Crystal record: Zn3AsPO8 (P1)

Zn3AsPO8 was built from Cu3P2O8 (P-1) by replacing Cu by Zn, then replacing 50% of the P by As in an ordered pattern.

Method
Structure relaxed by r2SCAN in the program VASP. Also run on that structure: the hybrid HSE06 (our DFT code). Relaxed separately: PBEsol (VASP).

Computing times, on virtual CPUs of a shared AMD EPYC server
Method | k-points | One run
r2SCAN (VASP) | 5×5×4 | not given
PBEsol (VASP) | 5×5×4 | not given
SCAN+rVV10 (VASP) | 5×5×4 | not given
r2SCAN+D3(BJ) (our DFT code) | 5×5×4 | 67 s on 1 CPU
DD-r2SCANH (our DFT code) | 3×3×2 | 1.7 min on 1 CPU
HSE06 (our DFT code) | 3×3×3 | 80 s on 1 CPU
HSE06+BSE (VASP) | 6×6×4 | not given
One run is the wall time to compute the 13-atom cell from scratch, at fixed geometry with those k-points, plus any analysis of its bands, orbitals and charges, which differs between methods. One run of DD-r2SCANH (our DFT code) leaves out the run for its permittivity. Semilocal runs correct the energies, forces and stresses of HSE06 (our DFT code) for a coarse k-mesh, and a single run's time leaves them out. The time of a method with +BSE in its name includes its semilocal bands and screening, but not the run whose gap it borrows.

The formation energy's elemental references include orthorhombic P. Optical values are for the mean permittivity over polarisations, from direct transitions, broadened by 0.1 eV or more, and lack excitons, local fields and phonons. They have a k-mesh of their own (8×8×6), which can leave them a few per cent off. For HSE06 they come from the transitions of r2SCAN, all moved by the difference between the direct gaps, which can jump by a few tenths of an eV where that gap changes its k-point or its bands. The onset of absorption is not the band gap. In tests on known crystals, it was typically 23% too low in PBEsol and 8% too low in r2SCAN, but 9% too high with the hybrid HSE06. The HSE06 k-mesh is coarse, which can put its gap about 0.05 eV off.

Properties
Property | r2SCAN | HSE06 | PBEsol
Band gap (eV) | 3.13 | 4.49 | 2.39
Formation energy (eV/atom) | −1.853 | n/a | −1.695
Volume per atom (Å³) | 11.64 | n/a | 11.70
Onset of strong absorption (10 per μm), in eV | 4.93 | 6.03 | 4.14

In r2SCAN the gap is indirect; the valence edge is mainly O p; the conduction edge is mainly Zn s and O s. The hybrid DD-r2SCANH in our DFT code disagrees on the band gap, giving 6.19 eV. Excitons were added by the Bethe-Salpeter equation (HSE06+BSE, in VASP), on r2SCAN bands moved rigidly to the gap of HSE06. The equation's k-mesh and limited bands can put its refractive index 5% off, or 10% near the absorption edge. HSE06's gap is often 1 to 3 eV too narrow in a wide-gap crystal, and about 1 eV in a thin film, which puts the excitons too low by as much, and an index up to 15% too high. In HSE06+BSE, the mean refractive index at 589 nm is 1.83.

Stability
At 0 K, PBEsol in our DFT code finds no imaginary vibration at the zone centre.

Structure
data_Zn3AsPO8
_symmetry_space_group_name_H-M 'P1'
_symmetry_Int_Tables_number 1
_cell_length_a 5.086
_cell_length_b 5.121
_cell_length_c 6.59
_cell_angle_alpha 73.05
_cell_angle_beta 87.42
_cell_angle_gamma 67.55
loop_
_atom_site_label
_atom_site_fract_x
_atom_site_fract_y
_atom_site_fract_z
O1 0.1173 0.7346 0.7008
O2 0.866 0.3263 0.3372
O3 0.2209 0.2121 0.0033
O4 0.7481 0.7829 0.0174
O5 0.363 0.6052 0.1716
O6 0.6866 0.3745 0.8206
O7 0.3852 0.1702 0.6186
O8 0.584 0.8291 0.3756
As1 0.3576 0.3746 0.7861
P1 0.646 0.6305 0.2262
Zn1 0.0403 0.9525 0.9564
Zn2 0.2723 0.2399 0.3065
Zn3 0.7127 0.7677 0.6797